Computed properties of Ba2AuSe (Pmmn)

The starting structure is a calculated one from the Open Quantum Materials Database.

How was it computed?
The DFT code relaxed the cell in PBEsol, with the DFT code's soft PAW datasets, plane waves to 420 eV, Gaussian smearing of 0.1 eV. That geometry also served for the hybrid HSE06. A copy was also relaxed with the machine-learned potential PET-OMat-S.

Computing times, on virtual CPUs of a shared AMD EPYC server
Method | k-points | One run
PBEsol | 9×4×6 | 73 s on 1 CPU
r2SCAN | 9×4×6 | 88 s on 1 CPU
HSE06 | 9×4×6 | 4.5 min on 8 CPUs
HSEsol | 9×4×6 | 1.7 min on 8 CPUs
PET-OMat-S | n/a | under 1 s on 1 CPU
One run is the wall time to compute the 8-atom cell from scratch, at fixed geometry with those k-points, plus any analysis of its bands, orbitals and charges, which differs between methods.

HSE06 tends to make a metal's bands too wide and its moments too large, so a GGA is often nearer to measurement. The density of states is a broadened average over interpolated bands, and can be 20% or more from the value at the Fermi level itself.

What does the calculation predict?
Property | PBEsol | HSE06 | PET-OMat-S
Formation energy (eV/atom) | −1.272 | n/a | −1.307
Volume per atom (Å³) | 35.13 | n/a | 37.99
Bulk modulus (GPa) | 34 | n/a | 29
Density of states at E_F (states/eV per atom) | 0.51 | 0.42 | n/a
Shear modulus (GPa) | 15 | n/a | 13
Debye temperature from elasticity (K) | 156 | n/a | 145

It has no band gap in PBEsol. It has none in HSE06 or HSEsol either.

What is known of its stability?
At 0 K, PBEsol finds no imaginary vibration at the zone centre.

Where are the atoms?
The crystal is orthorhombic (Pmmn). Its primitive cell in JSON:
{"lattice_angstrom": [[4.5514, 0.0, 0.0], [0.0, 9.4182, 0.0], [0.0, 0.0, 6.5559]], "species": ["Se", "Se", "Ba", "Ba", "Ba", "Ba", "Au", "Au"], "fractional": [[0.0, 0.1145, 0.4938], [0.5, 0.8855, 0.9938], [0.0, 0.1279, 0.9938], [0.5, 0.8721, 0.4938], [0.0, 0.6359, 0.9938], [0.5, 0.3641, 0.4938], [0.0, 0.6166, 0.4938], [0.5, 0.3834, 0.9938]]}